Relaxed structures: LuVO4

Films of LuVO4 with (110) faces were cut to different thicknesses. Each has the bulk's composition, and bare surfaces. The in-plane lattice was held at the bulk's, and all atoms relaxed.

The (110) surface of LuVO4 (I41/amd), 5.0 Å film, relaxed in r2SCAN:
12
Lattice="5.8539 0.0112 0 -2.5648 5.2622 0 0 0 17.3792" pbc="T T F"
O 0.046 1.447 6.454
O 3.243 3.826 6.454
V 0 0 7.312
Lu 1.645 2.637 7.61
O 1.443 0.355 8.264
O 1.846 4.918 8.264
O 3.128 2.287 9.115
O 0.161 2.987 9.115
Lu 2.927 0.006 9.769
V -1.282 2.631 10.067
O 4.525 1.195 10.926
O -1.236 4.078 10.926

The (110) surface of LuVO4 (I41/amd), 5.0 Å film, relaxed in PBE:
12
Lattice="5.9107 0 0 -2.5999 5.3083 0 0 0 17.3792" pbc="T T F"
O 0.054 1.456 6.429
O 3.257 3.852 6.429
V 0 0 7.294
Lu 1.655 2.654 7.614
O 1.454 0.353 8.257
O 1.857 4.955 8.257
O 3.157 2.301 9.122
O 0.154 3.008 9.122
Lu 2.955 0 9.765
V -1.3 2.654 10.085
O 4.557 1.198 10.95
O -1.246 4.11 10.95

The (110) surface of LuVO4 (I41/amd), 5.0 Å film, relaxed in r2SCAN+rVV10:
12
Lattice="5.8347 0.0177 0 -2.5505 5.2477 0 0 0 17.3792" pbc="T T F"
O 0.042 1.449 6.457
O 3.243 3.817 6.457
V 0 0 7.313
Lu 1.642 2.633 7.606
O 1.441 0.357 8.264
O 1.843 4.908 8.264
O 3.118 2.285 9.115
O 0.166 2.981 9.115
Lu 2.917 0.009 9.773
V -1.275 2.624 10.066
O 4.518 1.193 10.922
O -1.234 4.073 10.922

The (110) surface of LuVO4 (I41/amd), 7.5 Å film, relaxed in r2SCAN:
18
Lattice="5.8539 0.0112 0 -2.5648 5.2622 0 0 0 19.8868" pbc="T T F"
O 0.058 1.459 6.497
O 3.232 3.815 6.497
V 0 0 7.362
Lu 1.645 2.637 7.582
O 1.417 0.351 8.331
O 1.872 4.922 8.331
O 3.197 2.217 9.033
O 0.092 3.056 9.033
Lu 2.927 0.006 9.943
V -1.282 2.631 9.943
O 4.794 1.221 10.854
O -1.505 4.052 10.854
O 1.953 1.209 11.556
O 1.337 4.064 11.556
Lu 0 0 12.305
V 1.645 2.637 12.525
O 0.36 1.943 13.39
O 2.929 3.33 13.39

The (110) surface of LuVO4 (I41/amd), 7.5 Å film, relaxed in PBE:
18
Lattice="5.9107 0 0 -2.5999 5.3083 0 0 0 19.8868" pbc="T T F"
O 0.069 1.469 6.462
O 3.242 3.839 6.462
V 0 0 7.335
Lu 1.655 2.654 7.566
O 1.429 0.345 8.315
O 1.882 4.963 8.315
O 3.228 2.23 9.023
O 0.083 3.079 9.023
Lu 2.955 0 9.943
V -1.3 2.654 9.943
O 4.838 1.225 10.864
O -1.527 4.083 10.864
O 1.974 1.219 11.572
O 1.337 4.089 11.572
Lu 0 0 12.32
V 1.655 2.654 12.551
O 0.367 1.946 13.424
O 2.944 3.362 13.424

The (110) surface of LuVO4 (I41/amd), 7.5 Å film, relaxed in r2SCAN+rVV10:
18
Lattice="5.8347 0.0177 0 -2.5505 5.2477 0 0 0 19.8868" pbc="T T F"
O 0.052 1.46 6.502
O 3.232 3.806 6.502
V 0 0 7.365
Lu 1.642 2.633 7.581
O 1.415 0.354 8.334
O 1.869 4.912 8.334
O 3.185 2.216 9.035
O 0.099 3.049 9.035
Lu 2.917 0.009 9.943
V -1.275 2.624 9.943
O 4.782 1.22 10.852
O -1.498 4.045 10.852
O 1.947 1.206 11.553
O 1.337 4.059 11.553
Lu 0 0 12.306
V 1.642 2.633 12.522
O 0.354 1.944 13.385
O 2.93 3.321 13.385

The (110) surface of LuVO4 (I41/amd), 10.0 Å film, relaxed in r2SCAN:
24
Lattice="5.8539 0.0112 0 -2.5648 5.2622 0 0 0 22.3944" pbc="T T F"
O 0.061 1.46 6.502
O 3.228 3.814 6.502
V 0 0 7.361
Lu 1.645 2.637 7.606
O 1.42 0.345 8.33
O 1.869 4.929 8.33
O 3.186 2.214 9.065
O 0.103 3.059 9.065
Lu 2.927 0.006 9.912
V -1.282 2.631 9.981
O 4.777 1.238 10.909
O -1.488 4.035 10.909
O 1.85 1.233 11.486
O 1.439 4.041 11.486
V 1.645 2.637 12.413
Lu 0 0 12.482
O 0.259 2.209 13.329
O 3.03 3.065 13.329
O 4.347 0.35 14.065
O -1.058 4.923 14.065
Lu -1.282 2.631 14.788
V 2.927 0.006 15.033
O 2.988 1.465 15.892
O 0.302 3.808 15.892

The (110) surface of LuVO4 (I41/amd), 10.0 Å film, relaxed in PBE:
24
Lattice="5.9107 0 0 -2.5999 5.3083 0 0 0 22.3944" pbc="T T F"
O 0.071 1.47 6.453
O 3.24 3.838 6.453
V 0 0 7.319
Lu 1.655 2.654 7.58
O 1.431 0.339 8.298
O 1.88 4.969 8.298
O 3.217 2.223 9.042
O 0.094 3.085 9.042
Lu 2.955 0 9.89
V -1.3 2.654 9.97
O 4.825 1.243 10.905
O -1.514 4.066 10.905
O 1.869 1.243 11.489
O 1.442 4.066 11.489
V 1.655 2.654 12.424
Lu 0 0 12.504
O 0.262 2.223 13.352
O 3.049 3.085 13.352
O 4.387 0.339 14.097
O -1.076 4.969 14.097
Lu -1.3 2.654 14.815
V 2.955 0 15.075
O 3.027 1.47 15.942
O 0.284 3.838 15.942

The (110) surface of LuVO4 (I41/amd), 10.0 Å film, relaxed in r2SCAN+rVV10:
24
Lattice="5.8347 0.0177 0 -2.5505 5.2477 0 0 0 22.3944" pbc="T T F"
O 0.055 1.461 6.511
O 3.229 3.805 6.511
V 0 0 7.369
Lu 1.642 2.633 7.61
O 1.418 0.347 8.337
O 1.866 4.919 8.337
O 3.175 2.214 9.071
O 0.11 3.051 9.071
Lu 2.917 0.009 9.919
V -1.275 2.624 9.985
O 4.763 1.238 10.911
O -1.478 4.028 10.911
O 1.845 1.229 11.483
O 1.439 4.037 11.483
V 1.642 2.633 12.41
Lu 0 0 12.476
O 0.257 2.205 13.323
O 3.027 3.06 13.323
O 4.335 0.355 14.058
O -1.051 4.91 14.058
Lu -1.275 2.624 14.785
V 2.917 0.009 15.026
O 2.972 1.47 15.883
O 0.312 3.796 15.883
